Crystal record: Au8In2Ge (Immm)

The starting structure is a calculated one from the Alexandria database (agm005873719).

r2SCAN: meta-GGA DFT (VASP), gave the structure
PET-MAD-S 1.6: machine-learned potential, relaxed for itself

Computing times, on virtual CPUs of a shared Intel Xeon server
Method | k-points | One run
r2SCAN (VASP) | 8×8×8 | 4 min on 8 CPUs
TM (VASP) | 8×8×8 | 6.1 min on 6 CPUs
PET-MAD-S 1.6 | n/a | under 1 s on 1 CPU
One run is the wall time to compute the 11-atom cell from scratch, at fixed geometry with those k-points, plus any analysis of its bands, orbitals and charges, which differs between methods.

The density of states is a broadened average over interpolated bands, and can be 20% or more from the value at the Fermi level itself.

{"space_group": "Immm (No. 71)", "abc_angstrom": [4.094, 8.603, 11.924], "angles": [90, 90, 90], "sites": [["Ge", "2b", 0.5, 0, 0], ["In", "4j", 0, 0.5, 0.148], ["Au", "4g", 0, 0.2469, 0], ["Au", "4i", 0, 0, 0.1695], ["Au", "8l", 0, 0.241, 0.336]]}

Method | Formation energy (eV/atom) | Volume per atom (Å³) | Bulk modulus (GPa) | Density of states within 0.4 eV of E_F (states/eV per atom)
r2SCAN | −0.046 | 19.09 | n/a | 0.31
PET-MAD-S 1.6 | −0.035 | 19.10 | 99 | n/a

It has no band gap in r2SCAN.

At 0 K, PET-MAD-S 1.6 finds a vibration that is very soft or unstable.